Relaxed structures: Cd2Zn5S5Te2

In Cd2Zn5S5Te2, every Cd atom was replaced by Be, Mg, Hg or Pb. Each began in the structure of Cd2Zn5S5Te2, and the atoms and the lattice relaxed within its symmetry.

Cd2Zn5S5Te2 (R3m), relaxed in vdW-DF2 (VASP):
{"group": "R3m", "cell": {"a": 4.206, "c": 72.425}, "sites": [["Cd", "3a", 0, 0, 0.4757], ["Cd", "3a", 0, 0, 0.7169], ["S", "3a", 0, 0, 0.0633], ["S", "3a", 0, 0, 0.1556], ["S", "3a", 0, 0, 0.4394], ["S", "3a", 0, 0, 0.5321], ["S", "3a", 0, 0, 0.6805], ["Te", "3a", 0, 0, 0.2472], ["Te", "3a", 0, 0, 0.9663], ["Zn", "3a", 0, 0, 0.0042], ["Zn", "3a", 0, 0, 0.0965], ["Zn", "3a", 0, 0, 0.1888], ["Zn", "3a", 0, 0, 0.2848], ["Zn", "3a", 0, 0, 0.5653]]}

Cd2Zn5S5Te2 (R3m), relaxed in r2SCAN+SOC (our DFT code):
{"group": "R3m", "cell": {"a": 4.058, "c": 69.82}, "sites": [["Cd", "3a", 0, 0, 0.4758], ["Cd", "3a", 0, 0, 0.7167], ["S", "3a", 0, 0, 0.0633], ["S", "3a", 0, 0, 0.1558], ["S", "3a", 0, 0, 0.4394], ["S", "3a", 0, 0, 0.532], ["S", "3a", 0, 0, 0.6803], ["Te", "3a", 0, 0, 0.2472], ["Te", "3a", 0, 0, 0.9663], ["Zn", "3a", 0, 0, 0.0041], ["Zn", "3a", 0, 0, 0.0967], ["Zn", "3a", 0, 0, 0.1892], ["Zn", "3a", 0, 0, 0.2846], ["Zn", "3a", 0, 0, 0.5653]]}

Cd2Zn5S5Te2 (R3m), relaxed in r2SCANh+SOC (our DFT code):
{"group": "R3m", "cell": {"a": 4.056, "c": 69.78}, "sites": [["Cd", "3a", 0, 0, 0.2832], ["Cd", "3a", 0, 0, 0.5242], ["S", "3a", 0, 0, 0.3197], ["S", "3a", 0, 0, 0.468], ["S", "3a", 0, 0, 0.5606], ["S", "3a", 0, 0, 0.8443], ["S", "3a", 0, 0, 0.9367], ["Te", "3a", 0, 0, 0.0337], ["Te", "3a", 0, 0, 0.7528], ["Zn", "3a", 0, 0, 0.4347], ["Zn", "3a", 0, 0, 0.7154], ["Zn", "3a", 0, 0, 0.8109], ["Zn", "3a", 0, 0, 0.9033], ["Zn", "3a", 0, 0, 0.9959]]}

Be2Zn5S5Te2 (R3m), relaxed in PBEsol (our DFT code):
{"group": "R3m", "cell": {"a": 3.833, "c": 66.449}, "sites": [["Be", "3a", 0, 0, 0.4729], ["Be", "3a", 0, 0, 0.7194], ["S", "3a", 0, 0, 0.0617], ["S", "3a", 0, 0, 0.1485], ["S", "3a", 0, 0, 0.4414], ["S", "3a", 0, 0, 0.5283], ["S", "3a", 0, 0, 0.6879], ["Te", "3a", 0, 0, 0.2474], ["Te", "3a", 0, 0, 0.9706], ["Zn", "3a", 0, 0, 0.0098], ["Zn", "3a", 0, 0, 0.0966], ["Zn", "3a", 0, 0, 0.1834], ["Zn", "3a", 0, 0, 0.286], ["Zn", "3a", 0, 0, 0.5627]]}

Be2Zn5S5Te2 (R3m), relaxed in r2SCANh+SOC (our DFT code):
{"group": "R3m", "cell": {"a": 3.863, "c": 66.821}, "sites": [["Be", "3a", 0, 0, 0.4727], ["Be", "3a", 0, 0, 0.7191], ["S", "3a", 0, 0, 0.0617], ["S", "3a", 0, 0, 0.1486], ["S", "3a", 0, 0, 0.4414], ["S", "3a", 0, 0, 0.5285], ["S", "3a", 0, 0, 0.6879], ["Te", "3a", 0, 0, 0.2474], ["Te", "3a", 0, 0, 0.9705], ["Zn", "3a", 0, 0, 0.0097], ["Zn", "3a", 0, 0, 0.0966], ["Zn", "3a", 0, 0, 0.1836], ["Zn", "3a", 0, 0, 0.286], ["Zn", "3a", 0, 0, 0.5629]]}

Be2Zn5S5Te2 (R3m), relaxed in HSE06 (our DFT code):
{"group": "R3m", "cell": {"a": 3.875, "c": 67.106}, "sites": [["Be", "3a", 0, 0, 0.2808], ["Be", "3a", 0, 0, 0.5274], ["S", "3a", 0, 0, 0.3119], ["S", "3a", 0, 0, 0.4717], ["S", "3a", 0, 0, 0.5585], ["S", "3a", 0, 0, 0.8516], ["S", "3a", 0, 0, 0.9383], ["Te", "3a", 0, 0, 0.0293], ["Te", "3a", 0, 0, 0.7525], ["Zn", "3a", 0, 0, 0.4372], ["Zn", "3a", 0, 0, 0.7139], ["Zn", "3a", 0, 0, 0.8167], ["Zn", "3a", 0, 0, 0.9034], ["Zn", "3a", 0, 0, 0.9901]]}

Mg2Zn5S5Te2 (R3m), relaxed in PBEsol (our DFT code):
{"group": "R3m", "cell": {"a": 4.001, "c": 68.398}, "sites": [["Mg", "3a", 0, 0, 0.4758], ["Mg", "3a", 0, 0, 0.7179], ["S", "3a", 0, 0, 0.0627], ["S", "3a", 0, 0, 0.1538], ["S", "3a", 0, 0, 0.4399], ["S", "3a", 0, 0, 0.5309], ["S", "3a", 0, 0, 0.6819], ["Te", "3a", 0, 0, 0.2471], ["Te", "3a", 0, 0, 0.9671], ["Zn", "3a", 0, 0, 0.0055], ["Zn", "3a", 0, 0, 0.0967], ["Zn", "3a", 0, 0, 0.1878], ["Zn", "3a", 0, 0, 0.285], ["Zn", "3a", 0, 0, 0.5647]]}

Mg2Zn5S5Te2 (R3m), relaxed in r2SCANh+SOC (our DFT code):
{"group": "R3m", "cell": {"a": 4.022, "c": 68.737}, "sites": [["Mg", "3a", 0, 0, 0.4758], ["Mg", "3a", 0, 0, 0.718], ["S", "3a", 0, 0, 0.0626], ["S", "3a", 0, 0, 0.1535], ["S", "3a", 0, 0, 0.44], ["S", "3a", 0, 0, 0.5308], ["S", "3a", 0, 0, 0.6822], ["Te", "3a", 0, 0, 0.247], ["Te", "3a", 0, 0, 0.9672], ["Zn", "3a", 0, 0, 0.0056], ["Zn", "3a", 0, 0, 0.0967], ["Zn", "3a", 0, 0, 0.1876], ["Zn", "3a", 0, 0, 0.2851], ["Zn", "3a", 0, 0, 0.5647]]}

Mg2Zn5S5Te2 (R3m), relaxed in HSE06 (our DFT code):
{"group": "R3m", "cell": {"a": 4.041, "c": 69.007}, "sites": [["Mg", "3a", 0, 0, 0.4757], ["Mg", "3a", 0, 0, 0.7181], ["S", "3a", 0, 0, 0.0625], ["S", "3a", 0, 0, 0.1533], ["S", "3a", 0, 0, 0.44], ["S", "3a", 0, 0, 0.5307], ["S", "3a", 0, 0, 0.6824], ["Te", "3a", 0, 0, 0.247], ["Te", "3a", 0, 0, 0.9673], ["Zn", "3a", 0, 0, 0.0058], ["Zn", "3a", 0, 0, 0.0967], ["Zn", "3a", 0, 0, 0.1874], ["Zn", "3a", 0, 0, 0.2851], ["Zn", "3a", 0, 0, 0.5646]]}

Hg2Zn5S5Te2 (R3m), relaxed in PBEsol (our DFT code):
{"group": "R3m", "cell": {"a": 4.032, "c": 69.589}, "sites": [["Hg", "3a", 0, 0, 0.2837], ["Hg", "3a", 0, 0, 0.5245], ["S", "3a", 0, 0, 0.3201], ["S", "3a", 0, 0, 0.4678], ["S", "3a", 0, 0, 0.5608], ["S", "3a", 0, 0, 0.8438], ["S", "3a", 0, 0, 0.9365], ["Te", "3a", 0, 0, 0.0337], ["Te", "3a", 0, 0, 0.7526], ["Zn", "3a", 0, 0, 0.4347], ["Zn", "3a", 0, 0, 0.7154], ["Zn", "3a", 0, 0, 0.8105], ["Zn", "3a", 0, 0, 0.9032], ["Zn", "3a", 0, 0, 0.9959]]}

Hg2Zn5S5Te2 (R3m), relaxed in r2SCANh+SOC (our DFT code):
{"group": "R3m", "cell": {"a": 4.057, "c": 69.888}, "sites": [["Hg", "3a", 0, 0, 0.4755], ["Hg", "3a", 0, 0, 0.7164], ["S", "3a", 0, 0, 0.0634], ["S", "3a", 0, 0, 0.156], ["S", "3a", 0, 0, 0.4393], ["S", "3a", 0, 0, 0.5322], ["S", "3a", 0, 0, 0.6801], ["Te", "3a", 0, 0, 0.2473], ["Te", "3a", 0, 0, 0.9663], ["Zn", "3a", 0, 0, 0.0041], ["Zn", "3a", 0, 0, 0.0967], ["Zn", "3a", 0, 0, 0.1893], ["Zn", "3a", 0, 0, 0.2846], ["Zn", "3a", 0, 0, 0.5654]]}

Hg2Zn5S5Te2 (R3m), relaxed in HSE06 (our DFT code):
{"group": "R3m", "cell": {"a": 4.082, "c": 70.238}, "sites": [["Hg", "3a", 0, 0, 0.4756], ["Hg", "3a", 0, 0, 0.7165], ["S", "3a", 0, 0, 0.0633], ["S", "3a", 0, 0, 0.1559], ["S", "3a", 0, 0, 0.4393], ["S", "3a", 0, 0, 0.5321], ["S", "3a", 0, 0, 0.6802], ["Te", "3a", 0, 0, 0.2473], ["Te", "3a", 0, 0, 0.9663], ["Zn", "3a", 0, 0, 0.0041], ["Zn", "3a", 0, 0, 0.0967], ["Zn", "3a", 0, 0, 0.1893], ["Zn", "3a", 0, 0, 0.2847], ["Zn", "3a", 0, 0, 0.5654]]}

Pb2Zn5S5Te2 (R3m), unstable to distortion according to a learned potential, relaxed in PBEsol (our DFT code):
{"group": "R3m", "cell": {"a": 4.01, "c": 76.253}, "sites": [["Pb", "3a", 0, 0, 0.4784], ["Pb", "3a", 0, 0, 0.7132], ["S", "3a", 0, 0, 0.0655], ["S", "3a", 0, 0, 0.1643], ["S", "3a", 0, 0, 0.4377], ["S", "3a", 0, 0, 0.5365], ["S", "3a", 0, 0, 0.6722], ["Te", "3a", 0, 0, 0.2477], ["Te", "3a", 0, 0, 0.9625], ["Zn", "3a", 0, 0, 0.0967], ["Zn", "3a", 0, 0, 0.1951], ["Zn", "3a", 0, 0, 0.282], ["Zn", "3a", 0, 0, 0.5671], ["Zn", "3a", 0, 0, 0.9977]]}

Pb2Zn5S5Te2 (R3m), unstable to distortion according to a learned potential, relaxed in vdW-DF2 (VASP):
{"group": "R3m", "cell": {"a": 4.226, "c": 78.476}, "sites": [["Pb", "3a", 0, 0, 0.4782], ["Pb", "3a", 0, 0, 0.7135], ["S", "3a", 0, 0, 0.0651], ["S", "3a", 0, 0, 0.1632], ["S", "3a", 0, 0, 0.4379], ["S", "3a", 0, 0, 0.536], ["S", "3a", 0, 0, 0.6732], ["Te", "3a", 0, 0, 0.2475], ["Te", "3a", 0, 0, 0.9626], ["Zn", "3a", 0, 0, 0.0964], ["Zn", "3a", 0, 0, 0.1946], ["Zn", "3a", 0, 0, 0.2828], ["Zn", "3a", 0, 0, 0.5675], ["Zn", "3a", 0, 0, 0.998]]}

Pb2Zn5S5Te2 (R3m), unstable to distortion according to a learned potential, relaxed in r2SCAN+SOC (our DFT code):
{"group": "R3m", "cell": {"a": 4.04, "c": 76.963}, "sites": [["Pb", "3a", 0, 0, 0.4788], ["Pb", "3a", 0, 0, 0.7133], ["S", "3a", 0, 0, 0.0654], ["S", "3a", 0, 0, 0.1645], ["S", "3a", 0, 0, 0.4376], ["S", "3a", 0, 0, 0.5366], ["S", "3a", 0, 0, 0.6719], ["Te", "3a", 0, 0, 0.2476], ["Te", "3a", 0, 0, 0.9622], ["Zn", "3a", 0, 0, 0.0966], ["Zn", "3a", 0, 0, 0.1954], ["Zn", "3a", 0, 0, 0.282], ["Zn", "3a", 0, 0, 0.5673], ["Zn", "3a", 0, 0, 0.9974]]}

Pb2Zn5S5Te2 (R3m), unstable to distortion according to a learned potential, relaxed in HSE06 (our DFT code):
{"group": "R3m", "cell": {"a": 4.087, "c": 76.544}, "sites": [["Pb", "3a", 0, 0, 0.4787], ["Pb", "3a", 0, 0, 0.7133], ["S", "3a", 0, 0, 0.0651], ["S", "3a", 0, 0, 0.1638], ["S", "3a", 0, 0, 0.4379], ["S", "3a", 0, 0, 0.5362], ["S", "3a", 0, 0, 0.6725], ["Te", "3a", 0, 0, 0.2475], ["Te", "3a", 0, 0, 0.9623], ["Zn", "3a", 0, 0, 0.0965], ["Zn", "3a", 0, 0, 0.1953], ["Zn", "3a", 0, 0, 0.2825], ["Zn", "3a", 0, 0, 0.5674], ["Zn", "3a", 0, 0, 0.9976]]}

Pb2Zn5S5Te2 (R3m), held on the lattice of Cd2Zn5S5Te2, relaxed in r2SCAN (our DFT code):
{"group": "R3m", "cell": {"a": 4.058, "c": 69.816}, "sites": [["Pb", "3a", 0, 0, 0.4778], ["Pb", "3a", 0, 0, 0.7129], ["S", "3a", 0, 0, 0.0651], ["S", "3a", 0, 0, 0.1633], ["S", "3a", 0, 0, 0.4368], ["S", "3a", 0, 0, 0.5352], ["S", "3a", 0, 0, 0.6718], ["Te", "3a", 0, 0, 0.2473], ["Te", "3a", 0, 0, 0.9625], ["Zn", "3a", 0, 0, 0.0977], ["Zn", "3a", 0, 0, 0.1959], ["Zn", "3a", 0, 0, 0.2835], ["Zn", "3a", 0, 0, 0.5677], ["Zn", "3a", 0, 0, 0.9991]]}

Pb2Zn5S5Te2 (R3m), held on the lattice of Cd2Zn5S5Te2, relaxed in PBEsol (our DFT code):
{"group": "R3m", "cell": {"a": 4.026, "c": 69.305}, "sites": [["Pb", "3a", 0, 0, 0.2872], ["Pb", "3a", 0, 0, 0.5225], ["S", "3a", 0, 0, 0.3282], ["S", "3a", 0, 0, 0.4651], ["S", "3a", 0, 0, 0.5635], ["S", "3a", 0, 0, 0.8368], ["S", "3a", 0, 0, 0.9348], ["Te", "3a", 0, 0, 0.0372], ["Te", "3a", 0, 0, 0.7526], ["Zn", "3a", 0, 0, 0.0005], ["Zn", "3a", 0, 0, 0.4324], ["Zn", "3a", 0, 0, 0.7164], ["Zn", "3a", 0, 0, 0.8041], ["Zn", "3a", 0, 0, 0.9021]]}

Pb2Zn5S5Te2 (R3m), held on the lattice of Cd2Zn5S5Te2, relaxed in r2SCANh+SOC (our DFT code):
{"group": "R3m", "cell": {"a": 4.056, "c": 69.779}, "sites": [["Pb", "3a", 0, 0, 0.287], ["Pb", "3a", 0, 0, 0.5221], ["S", "3a", 0, 0, 0.3281], ["S", "3a", 0, 0, 0.4649], ["S", "3a", 0, 0, 0.5632], ["S", "3a", 0, 0, 0.8368], ["S", "3a", 0, 0, 0.9349], ["Te", "3a", 0, 0, 0.0375], ["Te", "3a", 0, 0, 0.7527], ["Zn", "3a", 0, 0, 0.0009], ["Zn", "3a", 0, 0, 0.4323], ["Zn", "3a", 0, 0, 0.7165], ["Zn", "3a", 0, 0, 0.8041], ["Zn", "3a", 0, 0, 0.9023]]}

Pb2Zn5S5Te2 (R3m), held on the lattice of Cd2Zn5S5Te2, relaxed in HSE06 (our DFT code):
{"group": "R3m", "cell": {"a": 4.078, "c": 70.075}, "sites": [["Pb", "3a", 0, 0, 0.4779], ["Pb", "3a", 0, 0, 0.7131], ["S", "3a", 0, 0, 0.0649], ["S", "3a", 0, 0, 0.163], ["S", "3a", 0, 0, 0.437], ["S", "3a", 0, 0, 0.535], ["S", "3a", 0, 0, 0.6722], ["Te", "3a", 0, 0, 0.2473], ["Te", "3a", 0, 0, 0.9626], ["Zn", "3a", 0, 0, 0.0976], ["Zn", "3a", 0, 0, 0.1958], ["Zn", "3a", 0, 0, 0.2836], ["Zn", "3a", 0, 0, 0.5676], ["Zn", "3a", 0, 0, 0.9991]]}
